Relaxed structures: Ta2Sn

In Ta2Sn, every Ta atom was replaced by Zr or Hf. Each began in the structure of Ta2Sn, and the atoms and the lattice relaxed within its symmetry.

Ta2Sn (I4/mmm), relaxed in LDA (ABINIT):
{"group": "I4/mmm", "cell": {"a": 3.484, "c": 8.98}, "sites": [["Sn", "2a", 0, 0, 0], ["Ta", "4e", 0, 0, 0.3254]]}

Ta2Sn (I4/mmm), relaxed in r2SCAN+rVV10 (VASP):
{"group": "I4/mmm", "cell": {"a": 3.538, "c": 9.054}, "sites": [["Sn", "2a", 0, 0, 0], ["Ta", "4e", 0, 0, 0.3268]]}

Ta2Sn (I4/mmm), relaxed in mBEEF (VASP):
{"group": "I4/mmm", "cell": {"a": 3.497, "c": 9.031}, "sites": [["Sn", "2a", 0, 0, 0], ["Ta", "4e", 0, 0, 0.3247]]}

Zr2Sn (I4/mmm), relaxed in LDA (ABINIT):
{"group": "I4/mmm", "cell": {"a": 3.694, "c": 9.315}, "sites": [["Sn", "2a", 0, 0, 0], ["Zr", "4e", 0, 0, 0.3384]]}

Zr2Sn (I4/mmm), relaxed in r2SCAN+rVV10 (VASP):
{"group": "I4/mmm", "cell": {"a": 3.717, "c": 9.694}, "sites": [["Sn", "2a", 0, 0, 0], ["Zr", "4e", 0, 0, 0.3375]]}

Zr2Sn (I4/mmm), relaxed in mBEEF (VASP):
{"group": "I4/mmm", "cell": {"a": 3.703, "c": 9.684}, "sites": [["Sn", "2a", 0, 0, 0], ["Zr", "4e", 0, 0, 0.3376]]}

Hf2Sn (I4/mmm), relaxed in LDA (ABINIT):
{"group": "I4/mmm", "cell": {"a": 3.598, "c": 9.444}, "sites": [["Hf", "4e", 0, 0, 0.3354], ["Sn", "2a", 0, 0, 0]]}

Hf2Sn (I4/mmm), relaxed in r2SCAN+rVV10 (VASP):
{"group": "I4/mmm", "cell": {"a": 3.649, "c": 9.651}, "sites": [["Hf", "4e", 0, 0, 0.336], ["Sn", "2a", 0, 0, 0]]}

Zr2Sn (I4/mmm), held on the lattice of Ta2Sn, relaxed in r2SCAN (VASP):
{"group": "I4/mmm", "cell": {"a": 3.546, "c": 9.075}, "sites": [["Sn", "2a", 0, 0, 0], ["Zr", "4e", 0, 0, 0.3381]]}

Zr2Sn (I4/mmm), held on the lattice of Ta2Sn, relaxed in PBEsol (VASP):
{"group": "I4/mmm", "cell": {"a": 3.517, "c": 9.049}, "sites": [["Sn", "2a", 0, 0, 0], ["Zr", "4e", 0, 0, 0.3378]]}

Zr2Sn (I4/mmm), held on the lattice of Ta2Sn, relaxed in LDA (ABINIT):
{"group": "I4/mmm", "cell": {"a": 3.484, "c": 8.98}, "sites": [["Sn", "2a", 0, 0, 0], ["Zr", "4e", 0, 0, 0.3376]]}

Zr2Sn (I4/mmm), held on the lattice of Ta2Sn, relaxed in r2SCAN+rVV10 (VASP):
{"group": "I4/mmm", "cell": {"a": 3.538, "c": 9.055}, "sites": [["Sn", "2a", 0, 0, 0], ["Zr", "4e", 0, 0, 0.3382]]}

Zr2Sn (I4/mmm), held on the lattice of Ta2Sn, relaxed in mBEEF (VASP):
{"group": "I4/mmm", "cell": {"a": 3.497, "c": 9.031}, "sites": [["Sn", "2a", 0, 0, 0], ["Zr", "4e", 0, 0, 0.3381]]}
